Relaxed structures: FeNiB2

Films of FeNiB2 with (010) faces were cut to different thicknesses. Each has the bulk's composition, and bare surfaces. Indices refer to the conventional cell of the ordered crystal (Amm2). The in-plane lattice was held at the bulk's, and all atoms relaxed.

FeNiB2 (Amm2), spin-polarized, relaxed in LDA (Quantum ESPRESSO):
{"group": "Amm2", "cell": {"a": 2.999, "b": 2.803, "c": 7.171}, "sites": [["B", "2a", 0, 0, 0.5711], ["B", "2b", 0.5, 0, 0.4264], ["Fe", "2a", 0, 0, 0.8602], ["Ni", "2b", 0.5, 0, 0.1423]]}

The (010) surface of FeNiB2 (Amm2), 5.6 Å film, spin-polarized, relaxed in LDA (Quantum ESPRESSO):
16
Lattice="7.1714 0 0 0 2.9991 0 0 0 17.2113" pbc="T T F"
B 0.462 0 6.554
Fe 2.458 0 6.593
Ni 4.679 1.5 6.603
B 6.723 1.5 6.628
B 4.108 0 7.796
B 3.038 1.5 7.801
Fe 6.196 0 7.874
Ni 1.022 1.5 7.989
Ni 4.607 1.5 9.222
Fe 2.61 0 9.338
B 0.523 0 9.415
B 6.624 1.5 9.41
Fe 6.044 0 10.618
Ni 1.093 1.5 10.608
B 3.138 1.5 10.584
B 4.048 0 10.658

The (010) surface of FeNiB2 (Amm2), 7.0 Å film, spin-polarized, relaxed in LDA (Quantum ESPRESSO):
20
Lattice="7.1714 0 0 0 2.9991 0 0 0 18.615" pbc="T T F"
B 0.457 0 6.522
Fe 2.474 0 6.599
Ni 4.662 1.5 6.628
B 6.715 1.5 6.595
B 4.106 0 7.841
B 3.04 1.5 7.846
Fe 6.184 0 7.879
Ni 1.023 1.5 7.952
B 0.523 0 9.308
Fe 2.621 0 9.308
Ni 4.614 1.5 9.308
B 6.636 1.5 9.308
Fe 6.184 0 10.736
Ni 1.023 1.5 10.663
B 4.106 0 10.774
B 3.04 1.5 10.769
Fe 2.474 0 12.016
Ni 4.662 1.5 11.987
B 6.715 1.5 12.02
B 0.457 0 12.093

The (010) surface of FeNiB2 (Amm2), 8.4 Å film, spin-polarized, relaxed in LDA (Quantum ESPRESSO):
24
Lattice="7.1714 0 0 0 2.9991 0 0 0 20.0188" pbc="T T F"
B 0.449 0 6.516
Fe 2.467 0 6.596
Ni 4.673 1.5 6.617
B 6.721 1.5 6.589
B 4.111 0 7.818
B 3.036 1.5 7.817
Fe 6.191 0 7.881
Ni 1.017 1.5 7.966
B 0.515 0 9.335
Fe 2.597 0 9.306
Ni 4.609 1.5 9.282
B 6.642 1.5 9.342
B 4.1 0 10.684
Fe 6.183 0 10.713
Ni 1.023 1.5 10.737
B 3.056 1.5 10.677
Fe 2.606 0 12.138
Ni 4.603 1.5 12.053
B 0.525 0 12.201
B 6.622 1.5 12.201
Fe 6.053 0 13.423
Ni 1.087 1.5 13.402
B 3.135 1.5 13.43
B 4.035 0 13.503
